Relaxed structures: VNCl4

In VNCl4, one N atom in 6 was replaced by C, O or Si. All runs used one cell of 36 atoms, in which the atoms and the lattice relaxed.

C substituting for N in VNCl4 (P-1), 1 in 6, spin-polarized, relaxed in r2SCAN+D3(BJ):
36
Lattice="3.4166 -3.6267 -7.0399 -5.2596 2.7009 -7.0448 9.0511 6.755 -0.0788" pbc="T T T"
Cl 0.72 0.66 -13.091
C -0.006 -0.559 -12.367
Cl 4.356 3.312 -11.683
V 8.321 4.816 -11.631
Cl 6.394 5.855 -10.928
Cl 1.383 2.754 -10.27
Cl 7.278 2.873 -10.244
Cl 0.359 -1.218 -9.513
V -0.507 3.779 -9.529
V 5.386 3.938 -9.517
Cl 3.449 5.331 -9.497
N -1.174 2.494 -8.791
N 4.712 2.65 -8.783
Cl -1.888 1.216 -8.174
Cl 3.979 1.356 -8.223
Cl 3.043 -1.604 -7.752
Cl 0.294 4.822 -7.758
Cl 6.197 4.97 -7.741
Cl 4.189 7.587 -6.485
Cl 1.021 0.862 -6.389
Cl 6.926 1.056 -6.425
Cl 3.252 4.425 -6.016
Cl 9.16 4.592 -5.994
N 2.491 3.194 -5.365
N 8.414 3.344 -5.356
Cl 6.874 7.033 -4.659
Cl 3.731 0.49 -4.643
V 1.818 1.912 -4.626
V 7.728 2.061 -4.636
Cl -0.101 2.906 -3.921
Cl 5.814 3.064 -3.912
Cl 0.763 -0.078 -3.153
V -1.155 0.93 -2.474
Cl 2.834 2.504 -2.464
N 7.219 6.425 -1.779
Cl 6.472 5.172 -1.156

C substituting for N in VNCl4 (P-1), 1 in 6, spin-polarized, relaxed in rVV10:
36
Lattice="3.4295 -3.5751 -7.0097 -5.2722 2.6463 -7.0027 9.1674 6.7646 -0.0929" pbc="T T T"
Cl 0.759 0.699 -13.036
C -0.006 -0.53 -12.331
Cl 4.437 3.291 -11.648
V 8.424 4.844 -11.616
Cl 6.479 5.884 -10.896
Cl 1.45 2.713 -10.218
Cl 7.391 2.867 -10.192
Cl 0.355 -1.184 -9.456
V -0.458 3.741 -9.457
V 5.48 3.939 -9.455
Cl 3.518 5.345 -9.445
N -1.139 2.44 -8.712
N 4.791 2.638 -8.711
Cl 4.022 1.329 -8.166
Cl -1.889 1.145 -8.114
Cl 3.07 -1.566 -7.663
Cl 0.35 4.8 -7.668
Cl 6.298 4.989 -7.661
Cl 6.99 1.091 -6.462
Cl 4.268 7.535 -6.504
Cl 1.035 0.863 -6.411
Cl 3.325 4.468 -6.006
Cl 9.278 4.673 -6.001
N 2.528 3.223 -5.371
N 8.499 3.409 -5.38
V 7.797 2.108 -4.656
Cl 6.994 7.005 -4.667
Cl 3.777 0.488 -4.64
V 1.841 1.923 -4.628
Cl -0.097 2.918 -3.904
Cl 5.864 3.113 -3.913
Cl 0.798 -0.103 -3.131
V -1.142 0.905 -2.438
Cl 2.87 2.532 -2.439
N 7.334 6.392 -1.754
Cl 6.555 5.12 -1.149

O substituting for N in VNCl4 (P-1), 1 in 6, spin-polarized, relaxed in r2SCAN+D3(BJ):
36
Lattice="3.4709 -3.8857 -7.0116 -5.3242 2.6685 -6.8942 8.9265 6.6509 0.0901" pbc="T T T"
Cl 0.638 0.68 -12.572
O 0.047 -0.834 -12.346
V 8.312 4.471 -11.45
Cl 4.246 2.96 -11.4
Cl 6.316 5.544 -10.843
Cl 7.267 2.681 -10.001
Cl 1.289 2.587 -9.852
Cl 0.394 -1.45 -9.45
V 5.326 3.719 -9.311
Cl 3.396 5.115 -9.302
V -0.633 3.664 -9.22
N 4.699 2.408 -8.573
N -1.301 2.368 -8.502
Cl -1.967 0.989 -8.083
Cl 4.019 1.046 -8.119
Cl 3.082 -1.879 -7.645
Cl 0.167 4.729 -7.467
Cl 6.114 4.773 -7.548
Cl 1.007 0.678 -6.302
Cl 6.833 0.569 -6.213
Cl 3.952 7.305 -6.205
Cl 8.993 4.334 -5.792
Cl 3.133 4.407 -5.725
N 2.467 3.04 -5.26
N 8.321 2.985 -5.292
Cl 3.685 0.315 -4.478
V 1.794 1.748 -4.539
V 7.674 1.722 -4.493
Cl 6.707 6.928 -4.468
Cl -0.111 2.823 -3.877
Cl 5.788 2.836 -3.841
Cl 0.687 -0.141 -3.071
V -1.196 0.957 -2.396
Cl 2.788 2.418 -2.376
N 7.035 6.331 -1.578
Cl 6.351 4.98 -1.092

O substituting for N in VNCl4 (P-1), 1 in 6, spin-polarized, relaxed in rVV10:
36
Lattice="3.4719 -3.8016 -7.0063 -5.3362 2.5844 -6.8796 9.0723 6.6589 0.0769" pbc="T T T"
Cl 0.699 0.789 -12.631
O 0.037 -0.768 -12.358
V 8.446 4.546 -11.469
Cl 4.342 2.933 -11.409
Cl 6.413 5.58 -10.827
Cl 7.398 2.679 -9.993
Cl 1.369 2.526 -9.847
Cl 0.377 -1.399 -9.417
V 5.44 3.706 -9.285
Cl 3.472 5.114 -9.286
V -0.58 3.598 -9.194
N -1.261 2.288 -8.467
N 4.791 2.382 -8.543
Cl 4.059 1.021 -8.081
Cl -1.974 0.91 -8.037
Cl 3.096 -1.825 -7.579
Cl 6.21 4.768 -7.488
Cl 0.239 4.665 -7.42
Cl 6.915 0.624 -6.277
Cl 1.021 0.676 -6.34
Cl 4.071 7.274 -6.241
Cl 9.119 4.421 -5.823
Cl 3.214 4.437 -5.746
N 2.5 3.065 -5.285
N 8.412 3.064 -5.323
V 1.813 1.758 -4.557
Cl 3.734 0.319 -4.493
V 7.758 1.786 -4.505
Cl 6.854 6.897 -4.479
Cl -0.11 2.831 -3.865
Cl 5.84 2.893 -3.857
Cl 0.726 -0.173 -3.066
V -1.179 0.92 -2.364
Cl 2.829 2.445 -2.365
N 7.185 6.281 -1.559
Cl 6.468 4.916 -1.085
